Relaxed structures: La2YSn

The amount of Pb in La2YSn was varied, by putting it in place of one Sn atom in cells of 32 and 16 atoms. In each cell the atoms and the lattice relaxed.

La2YSn (P4/mmm), relaxed in HSE06:
{"group": "P4/mmm", "cell": {"a": 4.898, "c": 5.16}, "sites": [["La", "2e", 0, 0.5, 0.5], ["Sn", "1c", 0.5, 0.5, 0], ["Y", "1a", 0, 0, 0]]}

Pb substituting for Sn in La2YSn (P4/mmm), 12.5% Pb, relaxed in r2SCAN:
{"group": "I4/mmm", "cell": {"a": 13.756, "c": 10.409}, "sites": [["La", "16k", 0.1256, 0.3744, 0.25], ["La", "16m", 0.1259, 0.1259, 0.2514], ["Pb", "2a", 0, 0, 0], ["Sn", "2b", 0, 0, 0.5], ["Sn", "4c", 0, 0.5, 0], ["Sn", "8h", 0.2498, 0.2498, 0], ["Y", "8i", 0, 0.2514, 0], ["Y", "8j", 0, 0.2506, 0.5]]}

Pb substituting for Sn in La2YSn (P4/mmm), 12.5% Pb, relaxed in PBEsol:
{"group": "I4/mmm", "cell": {"a": 13.556, "c": 10.139}, "sites": [["La", "16k", 0.1254, 0.3746, 0.25], ["La", "16m", 0.126, 0.126, 0.2515], ["Pb", "2a", 0, 0, 0], ["Sn", "2b", 0, 0, 0.5], ["Sn", "4c", 0, 0.5, 0], ["Sn", "8h", 0.2497, 0.2497, 0], ["Y", "8i", 0, 0.2515, 0], ["Y", "8j", 0, 0.2505, 0.5]]}

Pb substituting for Sn in La2YSn (P4/mmm), 12.5% Pb, relaxed in HSE06:
{"group": "I4/mmm", "cell": {"a": 13.868, "c": 10.331}, "sites": [["La", "16k", 0.1253, 0.3747, 0.25], ["La", "16m", 0.1259, 0.1259, 0.2514], ["Pb", "2a", 0, 0, 0], ["Sn", "2b", 0, 0, 0.5], ["Sn", "4c", 0, 0.5, 0], ["Sn", "8h", 0.2498, 0.2498, 0], ["Y", "8i", 0, 0.2513, 0], ["Y", "8j", 0, 0.2505, 0.5]]}

Pb substituting for Sn in La2YSn (P4/mmm), 25% Pb, relaxed in r2SCAN:
{"group": "I4/mmm", "cell": {"a": 9.727, "c": 10.432}, "sites": [["La", "16n", 0, 0.2529, 0.2476], ["Pb", "2b", 0, 0, 0.5], ["Sn", "2a", 0, 0, 0], ["Sn", "4c", 0, 0.5, 0], ["Y", "8h", 0.2488, 0.2488, 0]]}

Pb substituting for Sn in La2YSn (P4/mmm), 25% Pb, relaxed in PBEsol:
{"group": "I4/mmm", "cell": {"a": 9.585, "c": 10.167}, "sites": [["La", "16n", 0, 0.2527, 0.2479], ["Pb", "2b", 0, 0, 0.5], ["Sn", "2a", 0, 0, 0], ["Sn", "4c", 0, 0.5, 0], ["Y", "8h", 0.2487, 0.2487, 0]]}

Pb substituting for Sn in La2YSn (P4/mmm), 25% Pb, relaxed in HSE06:
{"group": "I4/mmm", "cell": {"a": 9.805, "c": 10.347}, "sites": [["La", "16n", 0, 0.252, 0.2474], ["Pb", "2b", 0, 0, 0.5], ["Sn", "2a", 0, 0, 0], ["Sn", "4c", 0, 0.5, 0], ["Y", "8h", 0.249, 0.249, 0]]}
